Relaxed structures: MgTaNbO6

One point defect at a time was put into MgTaNbO6: Mg vacancy; Nb-on-Ta antisite. The perfect cell has 36 atoms. Its lattice was held, and the atoms relaxed.

A neutral Mg vacancy in MgTaNbO6 (P-421m), 36-atom cell, spin-polarized, relaxed in PBEsol (VASP):
35
Lattice="4.726 -4.726 0 4.726 4.726 0 -4.726 0 9.1646" pbc="T T T"
O 3.756 -3.333 0.682
O 5.696 -1.393 0.682
Nb 2.363 0 0.668
O 3.765 1.402 0.694
O 5.687 3.324 0.694
Nb 7.089 0 0.809
Mg 4.726 -2.363 2.295
O 3.27 -0.907 2.307
O 1.456 0.907 2.307
O 6.186 0.903 2.277
Mg 4.726 2.363 2.27
O 3.266 3.823 2.277
Ta 2.363 0 3.776
O 3.769 -3.32 3.884
O 0.966 -1.397 3.888
O 5.683 -1.406 3.884
Ta 7.089 0 3.907
O 3.76 1.397 3.888
O 1.358 -3.721 5.156
O -1.358 -1.005 5.156
O 3.322 -0.959 5.269
O 1.404 0.959 5.269
Ta 0 -2.363 5.354
Ta 0 2.363 5.385
O 0.903 -1.46 6.875
Mg 2.363 0 6.878
O -0.89 1.473 6.877
O 3.823 1.46 6.875
O 0.89 3.253 6.877
Nb 0 2.363 8.336
Nb 0 -2.363 8.389
O 3.325 -0.962 8.492
O 1.401 0.962 8.492
O -1.352 -1.011 8.611
O -3.374 1.011 8.611

A neutral Nb-on-Ta antisite in MgTaNbO6 (P-421m), 36-atom cell, relaxed in PBEsol (VASP):
36
Lattice="4.726 -4.726 0 4.726 4.726 0 -4.726 0 9.1646" pbc="T T T"
O 3.77 -3.319 0.676
O 5.682 -1.407 0.676
Nb 2.363 0 0.748
Nb 7.089 0 0.748
O 3.77 1.407 0.678
O 5.682 3.319 0.678
Mg 4.726 -2.363 2.288
O 3.26 -0.897 2.289
O 1.466 0.897 2.289
O 6.192 0.897 2.287
Mg 4.726 2.363 2.294
O 3.26 3.829 2.287
Ta 2.363 0 3.825
Ta 7.089 0 3.824
O 3.769 -3.32 3.897
O 0.956 -1.407 3.902
O 5.683 -1.406 3.897
O 3.77 1.407 3.902
O 1.405 -3.768 5.266
Nb 0 -2.363 5.34
O -1.405 -0.958 5.266
O 3.32 -0.957 5.269
O 1.407 0.957 5.269
Ta 0 2.363 5.342
O 0.895 -1.468 6.875
Mg -2.363 0 6.874
Mg 2.363 0 6.874
O -0.897 1.466 6.877
O 3.831 1.468 6.875
O 0.897 3.26 6.877
Nb 0 -2.363 8.411
Nb 0 2.363 8.418
O -1.407 -0.956 8.487
O 3.319 -0.956 8.485
O -3.319 0.956 8.487
O 1.407 0.956 8.485
